Relaxed structures: ZrSi

In ZrSi, a fraction x of the Zr atoms was replaced by Ti. Every composition used one cell of 8 atoms with 4 of these sites, and the atoms and the lattice relaxed.

ZrSi (P21/m), relaxed in r2SCAN (our DFT code):
{"group": "P2_1/m", "cell": {"a": 3.772, "b": 3.762, "c": 5.313, "beta": 110.78}, "sites": [["Si", "2e", 0.422, 0.25, 0.8439], ["Zr", "2e", 0.1448, 0.25, 0.2898]]}

ZrSi (started in P21/m), relaxed in PBEsol (our DFT code) (doubtful: it relaxed to a cell whose proportions differ from the given one's by over 8%):
{"group": "Cmcm", "cell": {"a": 3.734, "b": 9.871, "c": 3.744}, "sites": [["Si", "4c", 0, 0.4212, 0.25], ["Zr", "4c", 0, 0.145, 0.25]]}

ZrSi (P21/m), relaxed in optB86b-vdW (VASP):
{"group": "P2_1/m", "cell": {"a": 3.764, "b": 3.76, "c": 5.306, "beta": 110.76}, "sites": [["Si", "2e", 0.4209, 0.25, 0.8416], ["Zr", "2e", 0.145, 0.25, 0.2902]]}

ZrSi (P21/m), relaxed in MS-PBEl (VASP):
{"group": "P2_1/m", "cell": {"a": 3.78, "b": 3.76, "c": 5.314, "beta": 110.83}, "sites": [["Si", "2e", 0.4217, 0.25, 0.8432], ["Zr", "2e", 0.145, 0.25, 0.2901]]}

ZrSi (P21/m), relaxed in r2SCAN+D3(BJ)+SOC (our DFT code):
{"group": "P2_1/m", "cell": {"a": 3.748, "b": 3.746, "c": 5.287, "beta": 110.75}, "sites": [["Si", "2e", 0.4221, 0.25, 0.8441], ["Zr", "2e", 0.1449, 0.25, 0.2901]]}

ZrSi (P21/m), relaxed in HSE06 (our DFT code):
{"group": "P2_1/m", "cell": {"a": 3.756, "b": 3.749, "c": 5.297, "beta": 110.73}, "sites": [["Si", "2e", 0.4219, 0.25, 0.8431], ["Zr", "2e", 0.1449, 0.25, 0.2909]]}

ZrSi (P21/m), relaxed in LDA (CP2K):
{"group": "P2_1/m", "cell": {"a": 3.712, "b": 3.711, "c": 5.24, "beta": 110.74}, "sites": [["Si", "2e", 0.4209, 0.25, 0.8416], ["Zr", "2e", 0.145, 0.25, 0.2902]]}

Zr3TiSi4 (Cm), relaxed in PBEsol (our DFT code) (doubtful: it relaxed to a cell whose proportions differ from the given one's by over 8%):
{"group": "Cm", "cell": {"a": 7.367, "b": 7.413, "c": 5.213, "beta": 110.73}, "sites": [["Si", "2a", 0.1603, 0, 0.1507], ["Si", "2a", 0.1681, 0.5, 0.1662], ["Si", "4b", 0.0854, 0.252, 0.8399], ["Ti", "2a", 0.3046, 0.5, 0.7151], ["Zr", "2a", 0.3012, 0, 0.7072], ["Zr", "4b", 0.4475, 0.2494, 0.2905]]}

Zr3TiSi4 (Cm), relaxed in HSE06 (our DFT code):
{"group": "Cm", "cell": {"a": 7.405, "b": 7.42, "c": 5.232, "beta": 110.79}, "sites": [["Si", "2a", 0.1604, 0, 0.1506], ["Si", "2a", 0.1679, 0.5, 0.1649], ["Si", "4b", 0.0853, 0.2518, 0.8402], ["Ti", "2a", 0.304, 0.5, 0.7138], ["Zr", "2a", 0.3009, 0, 0.707], ["Zr", "4b", 0.448, 0.2494, 0.2916]]}

ZrTiSi2 (started in Amm2), relaxed in optB86b-vdW (VASP):
{"group": "Pm", "cell": {"a": 3.658, "b": 3.681, "c": 5.171, "beta": 110.71}, "sites": [["Si", "1a", 0.58, 0, 0.1601], ["Si", "1b", 0.4181, 0.5, 0.8361], ["Ti", "1a", 0.8563, 0, 0.7125], ["Zr", "1b", 0.1456, 0.5, 0.2913]]}

ZrTiSi2 (started in Amm2), relaxed in MS-PBEl (VASP):
{"group": "Pm", "cell": {"a": 3.673, "b": 3.682, "c": 5.18, "beta": 110.76}, "sites": [["Si", "1a", 0.4189, 0, 0.8382], ["Si", "1b", 0.5798, 0.5, 0.1583], ["Ti", "1b", 0.8546, 0.5, 0.7112], ["Zr", "1a", 0.1466, 0, 0.2922]]}

ZrTiSi2 (started in Amm2), relaxed in r2SCAN+D3(BJ)+SOC (our DFT code):
{"group": "Pm", "cell": {"a": 3.635, "b": 3.665, "c": 5.144, "beta": 110.68}, "sites": [["Si", "1a", 0.5784, 0, 0.157], ["Si", "1b", 0.419, 0.5, 0.838], ["Ti", "1a", 0.8568, 0, 0.7133], ["Zr", "1b", 0.1457, 0.5, 0.2917]]}

ZrTiSi2 (started in Amm2), relaxed in LDA (CP2K):
{"group": "Pm", "cell": {"a": 3.606, "b": 3.629, "c": 5.105, "beta": 110.68}, "sites": [["Si", "1a", 0.5801, 0, 0.1603], ["Si", "1b", 0.4181, 0.5, 0.836], ["Ti", "1a", 0.8562, 0, 0.7123], ["Zr", "1b", 0.1456, 0.5, 0.2914]]}

ZrTi3Si4 (Cm), relaxed in HSE06 (our DFT code):
{"group": "Cm", "cell": {"a": 7.138, "b": 7.253, "c": 5.074, "beta": 110.66}, "sites": [["Si", "2a", 0.4109, 0, 0.1558], ["Si", "2a", 0.4207, 0.5, 0.1749], ["Si", "4b", 0.3349, 0.2524, 0.8376], ["Ti", "2a", 0.0542, 0, 0.7133], ["Ti", "4b", 0.1971, 0.2507, 0.2885], ["Zr", "2a", 0.0501, 0.5, 0.7039]]}

TiSi (started in Cmcm), relaxed in r2SCAN+D3(BJ)+SOC (our DFT code):
{"group": "P2_1/m", "cell": {"a": 3.483, "b": 3.575, "c": 4.966, "beta": 110.51}, "sites": [["Si", "2e", 0.4171, 0.75, 0.8341], ["Ti", "2e", 0.144, 0.75, 0.2883]]}
